Crystal record: NaRbBi2Te4 (C2)

This crystal was derived from CsRbBi2S4 (C2) by replacing Cs by Na, then replacing S by Te.

r2SCAN: meta-GGA DFT (our DFT code), gave the structure
HSE06: hybrid DFT (VASP), at the r2SCAN geometry
PBEsol: plane-wave DFT (our DFT code), relaxed for itself

Computing times, on virtual CPUs of a shared AMD EPYC server
Method | k-points | One run
r2SCAN (our DFT code) | 5×5×5 | 3 min on 1 CPU
PBEsol (our DFT code) | 5×5×5 | 1.8 min on 1 CPU
r2SCAN+D3(BJ)-ATM (our DFT code) | 5×5×5 | 96 s on 1 CPU
M06-HF (VASP) | 3×3×3 | not given
HSE06 (VASP) | 3×3×3 | not given
One run is the wall time to compute the 8-atom cell from scratch, at fixed geometry with those k-points, plus any analysis of its bands, orbitals and charges, which differs between methods.

Spin-orbit coupling is left out of the properties listed below, though the crystal holds Bi and Te.

Property | r2SCAN | HSE06 | PBEsol
Band gap (eV) | 1.11 | 1.43 | 0.68
Formation energy (eV/atom) | −0.605 | n/a | −0.452
Volume per atom (Å³) | 39.92 | n/a | 37.05
Harmonic-mean electron mass (m_e) | 0.397 | n/a | 0.336
Harmonic-mean hole mass (m_e) | 2.03 | n/a | n/a

In r2SCAN the gap is indirect; the valence edge is mainly Te p; the conduction edge is mainly Bi p. M06-HF typically makes a semiconductor's gap 4.5 eV too wide. The hybrid M06-HF in the program VASP disagrees on the band gap, giving 5.99 eV. PBEsol+D3(BJ) in the program VASP disagrees on the harmonic-mean hole mass, giving 0.79 m_e.

At 0 K, r2SCAN finds a vibration that is very soft or unstable.

The crystal is monoclinic (C2). Its primitive cell in extended XYZ format, in Å:
8
Lattice="4.695 -5.0387 -0.1772 4.695 5.0387 -0.1772 -3.9955 0 6.9013" pbc="T T T"
Te 4.954 0.337 3.003
Te 0.441 0.337 3.544
Te 2.937 2.514 6.405
Te 2.457 2.514 0.142
Rb 2.697 -2.26 3.273
Na 4.695 -4.913 -0.177
Bi 4.695 0.68 -0.177
Bi 2.697 2.156 3.273